Relaxed structures: BaTi4O6

One point defect at a time was put into BaTi4O6: O vacancy (4-fold site); Ti vacancy (5-fold site). The perfect cell has 33 atoms. Its lattice was held, and the atoms relaxed.

BaTi4O6 (P4/mmm), relaxed in r2SCAN:
{"group": "P4/mmm", "cell": {"a": 4.009, "c": 8.234}, "sites": [["Ba", "1a", 0, 0, 0], ["O", "1b", 0, 0, 0.5], ["O", "1c", 0.5, 0.5, 0], ["O", "4i", 0, 0.5, 0.2502], ["Ti", "2e", 0, 0.5, 0.5], ["Ti", "2h", 0.5, 0.5, 0.2377]]}

BaTi4O6 (P4/mmm), relaxed in PBEsol:
{"group": "P4/mmm", "cell": {"a": 3.989, "c": 8.161}, "sites": [["Ba", "1a", 0, 0, 0], ["O", "1b", 0, 0, 0.5], ["O", "1c", 0.5, 0.5, 0], ["O", "4i", 0, 0.5, 0.2493], ["Ti", "2e", 0, 0.5, 0.5], ["Ti", "2h", 0.5, 0.5, 0.2381]]}

BaTi4O6 (P4/mmm), relaxed in r2SCAN+D3(BJ)-ATM:
{"group": "P4/mmm", "cell": {"a": 3.999, "c": 8.213}, "sites": [["Ba", "1a", 0, 0, 0], ["O", "1b", 0, 0, 0.5], ["O", "1c", 0.5, 0.5, 0], ["O", "4i", 0, 0.5, 0.25], ["Ti", "2e", 0, 0.5, 0.5], ["Ti", "2h", 0.5, 0.5, 0.2378]]}

A neutral O vacancy (4-fold site) in BaTi4O6 (P4/mmm), 33-atom cell, relaxed in r2SCAN:
{"group": "Cmmm", "cell": {"a": 5.669, "b": 17.007, "c": 8.234}, "sites": [["Ba", "2a", 0, 0, 0], ["Ba", "4i", 0, 0.3336, 0], ["O", "2b", 0, 0.5, 0], ["O", "4i", 0, 0.1655, 0], ["O", "4j", 0, 0.3312, 0.5], ["O", "8m", 0.25, 0.25, 0.2477], ["O", "16r", 0.2491, 0.083, 0.2539], ["Ti", "4f", 0.25, 0.25, 0.5], ["Ti", "4l", 0, 0.5, 0.2398], ["Ti", "8n", 0, 0.1675, 0.2379], ["Ti", "8q", 0.2493, 0.084, 0.5]]}

A neutral O vacancy (4-fold site) in BaTi4O6 (P4/mmm), 33-atom cell, relaxed in PBEsol:
{"group": "Cmmm", "cell": {"a": 5.641, "b": 16.922, "c": 8.161}, "sites": [["Ba", "2a", 0, 0, 0], ["Ba", "4i", 0, 0.3335, 0], ["O", "2b", 0, 0.5, 0], ["O", "4i", 0, 0.1654, 0], ["O", "4j", 0, 0.3316, 0.5], ["O", "8m", 0.25, 0.25, 0.2472], ["O", "16r", 0.2488, 0.0829, 0.253], ["Ti", "4f", 0.25, 0.25, 0.5], ["Ti", "4l", 0, 0.5, 0.2399], ["Ti", "8n", 0, 0.1674, 0.2385], ["Ti", "8q", 0.2495, 0.4158, 0.5]]}

A neutral O vacancy (4-fold site) in BaTi4O6 (P4/mmm), 33-atom cell, relaxed in r2SCAN+D3(BJ)-ATM:
{"group": "Cmmm", "cell": {"a": 5.655, "b": 16.966, "c": 8.213}, "sites": [["Ba", "2a", 0, 0, 0], ["Ba", "4i", 0, 0.3336, 0], ["O", "2b", 0, 0.5, 0], ["O", "4i", 0, 0.1655, 0], ["O", "4j", 0, 0.3313, 0.5], ["O", "8m", 0.25, 0.25, 0.2477], ["O", "16r", 0.2491, 0.083, 0.2536], ["Ti", "4f", 0.25, 0.25, 0.5], ["Ti", "4l", 0, 0.5, 0.2397], ["Ti", "8n", 0, 0.1674, 0.238], ["Ti", "8q", 0.2491, 0.0838, 0.5]]}

A neutral Ti vacancy (5-fold site) in BaTi4O6 (P4/mmm), 33-atom cell, relaxed in r2SCAN:
{"group": "Cmm2", "cell": {"a": 5.669, "b": 17.007, "c": 8.234}, "sites": [["Ba", "2a", 0, 0, 0.964], ["Ba", "4e", 0, 0.3407, 0.9943], ["O", "2a", 0, 0, 0.5011], ["O", "2b", 0, 0.5, 0.0188], ["O", "4c", 0.25, 0.25, 0.2508], ["O", "4c", 0.25, 0.25, 0.7442], ["O", "4e", 0, 0.1701, 0.0011], ["O", "4e", 0, 0.333, 0.497], ["O", "8f", 0.2311, 0.0932, 0.7363], ["O", "8f", 0.2494, 0.0836, 0.259], ["Ti", "2b", 0, 0.5, 0.2332], ["Ti", "4c", 0.25, 0.25, 0.4928], ["Ti", "4e", 0, 0.1642, 0.2411], ["Ti", "4e", 0, 0.1721, 0.772], ["Ti", "8f", 0.2474, 0.4174, 0.5133]]}

A neutral Ti vacancy (5-fold site) in BaTi4O6 (P4/mmm), 33-atom cell, relaxed in PBEsol:
{"group": "Cmm2", "cell": {"a": 5.641, "b": 16.922, "c": 8.161}, "sites": [["Ba", "2a", 0, 0, 0.034], ["Ba", "4e", 0, 0.3406, 0.0047], ["O", "2a", 0, 0, 0.5007], ["O", "2b", 0, 0.5, 0.9842], ["O", "4c", 0.25, 0.25, 0.2545], ["O", "4c", 0.25, 0.25, 0.7501], ["O", "4e", 0, 0.1699, 0.9985], ["O", "4e", 0, 0.3331, 0.5033], ["O", "8f", 0.2324, 0.0924, 0.2627], ["O", "8f", 0.2498, 0.0835, 0.7427], ["Ti", "2b", 0, 0.5, 0.7677], ["Ti", "4c", 0.25, 0.25, 0.5064], ["Ti", "4e", 0, 0.1644, 0.7579], ["Ti", "4e", 0, 0.1718, 0.2278], ["Ti", "8f", 0.2474, 0.4175, 0.4868]]}

A neutral Ti vacancy (5-fold site) in BaTi4O6 (P4/mmm), 33-atom cell, relaxed in r2SCAN+D3(BJ)-ATM:
{"group": "Cmm2", "cell": {"a": 5.655, "b": 16.966, "c": 8.213}, "sites": [["Ba", "2a", 0, 0, 0.9653], ["Ba", "4e", 0, 0.3407, 0.9939], ["O", "2a", 0, 0, 0.5008], ["O", "2b", 0, 0.5, 0.0181], ["O", "4c", 0.25, 0.25, 0.2504], ["O", "4c", 0.25, 0.25, 0.7445], ["O", "4e", 0, 0.17, 0.0011], ["O", "4e", 0, 0.333, 0.4969], ["O", "8f", 0.2317, 0.0928, 0.7368], ["O", "8f", 0.2493, 0.0835, 0.2588], ["Ti", "2b", 0, 0.5, 0.2329], ["Ti", "4c", 0.25, 0.25, 0.4931], ["Ti", "4e", 0, 0.1644, 0.2409], ["Ti", "4e", 0, 0.1719, 0.7718], ["Ti", "8f", 0.2472, 0.4174, 0.5134]]}
